Computed properties of ZrMoCSn (Pmm2)

This crystal was built from GeSiCSn (Pmm2; itself made from SiC by substitution) by replacing Si by Mo, then replacing Ge by Zr.

The geometry is from PBEsol (GPAW, 550 eV cutoff) under symmetry constraints. Values from the machine-learned potential PET-OMAD-S follow a separate relaxation.

Computing times, on virtual CPUs of a shared server
Method | k-points | One run
PBEsol (GPAW) | 12×11×7 | 2.6 min on 4 CPUs
PET-OMAD-S | n/a | under 1 s on 1 CPU
One run is the wall time to compute the 4-atom cell from scratch, at fixed geometry with those k-points, plus any analysis of its bands, orbitals and charges, which differs between methods.

The cell's proportions changed by 48% as it relaxed. A machine-learned potential finds that this structure, once disturbed, distorts and gains at least 517 meV per atom. The density of states is a broadened average over interpolated bands, and can be 20% or more from the value at the Fermi level itself. The formation energy's elemental references include diamond-cubic C. The Fermi velocity is from interpolated bands, which at times puts it 10 to 20% too low.

The crystal is orthorhombic (Pmm2). Its primitive cell in fractional coordinates:
a, b, c = 3.118, 3.095, 7.72 Å; α, β, γ = 90°, 90°, 90°
C 0.5 0.5 0.477
Mo 0.5 0 0.3208
Zr 0 0 0.0172
Sn 0 0.5 0.6849

Formation energy (eV/atom): PBEsol gives 0.690, PET-OMAD-S gives 0.700
Volume per atom (Å³): PBEsol gives 18.63, PET-OMAD-S gives 18.76
Density of states at E_F (states/eV per atom): PBEsol gives 0.89
Mean Fermi velocity (10⁵ m/s): PBEsol gives 3.0

It has no band gap in PBEsol, and the states at the Fermi level are mainly Mo d and Zr d.

At 0 K, PET-OMAD-S finds it unstable against strain. In PBEsol it is unstable against its elements.